Relaxed structures: K2S

In K2S, every K atom was replaced by Li, Na or Rb. Each began in the structure of K2S, and the atoms and the lattice relaxed within its symmetry.

K2S (Fm-3m), relaxed in mBEEF (VASP):
{"group": "Fm-3m", "cell": {"a": 7.439}, "sites": [["K", "8c", 0.25, 0.25, 0.25], ["S", "4a", 0, 0, 0]]}

Li2S (Fm-3m), relaxed in WC (GPAW):
{"group": "Fm-3m", "cell": {"a": 5.701}, "sites": [["Li", "8c", 0.25, 0.25, 0.25], ["S", "4a", 0, 0, 0]]}

Li2S (Fm-3m), relaxed in mBEEF (VASP):
{"group": "Fm-3m", "cell": {"a": 5.623}, "sites": [["Li", "8c", 0.25, 0.25, 0.25], ["S", "4a", 0, 0, 0]]}

Na2S (Fm-3m), relaxed in r2SCAN (VASP):
{"group": "Fm-3m", "cell": {"a": 6.506}, "sites": [["Na", "8c", 0.25, 0.25, 0.25], ["S", "4a", 0, 0, 0]]}

Na2S (Fm-3m), relaxed in WC (GPAW):
{"group": "Fm-3m", "cell": {"a": 6.519}, "sites": [["Na", "8c", 0.25, 0.25, 0.25], ["S", "4a", 0, 0, 0]]}

Na2S (Fm-3m), relaxed in mBEEF (VASP):
{"group": "Fm-3m", "cell": {"a": 6.459}, "sites": [["Na", "8c", 0.25, 0.25, 0.25], ["S", "4a", 0, 0, 0]]}

Rb2S (Fm-3m), relaxed in mBEEF (VASP):
{"group": "Fm-3m", "cell": {"a": 7.822}, "sites": [["Rb", "8c", 0.25, 0.25, 0.25], ["S", "4a", 0, 0, 0]]}

Rb2S (Fm-3m), held on the lattice of K2S, relaxed in r2SCAN (VASP):
{"group": "Fm-3m", "cell": {"a": 7.408}, "sites": [["Rb", "8c", 0.25, 0.25, 0.25], ["S", "4a", 0, 0, 0]]}

Rb2S (Fm-3m), held on the lattice of K2S, relaxed in PBEsol (Quantum ESPRESSO):
{"group": "Fm-3m", "cell": {"a": 7.31}, "sites": [["Rb", "8c", 0.25, 0.25, 0.25], ["S", "4a", 0, 0, 0]]}

Rb2S (Fm-3m), held on the lattice of K2S, relaxed in WC (GPAW):
{"group": "Fm-3m", "cell": {"a": 7.325}, "sites": [["Rb", "8c", 0.25, 0.25, 0.25], ["S", "4a", 0, 0, 0]]}

Rb2S (Fm-3m), held on the lattice of K2S, relaxed in mBEEF (VASP):
{"group": "Fm-3m", "cell": {"a": 7.44}, "sites": [["Rb", "8c", 0.25, 0.25, 0.25], ["S", "4a", 0, 0, 0]]}
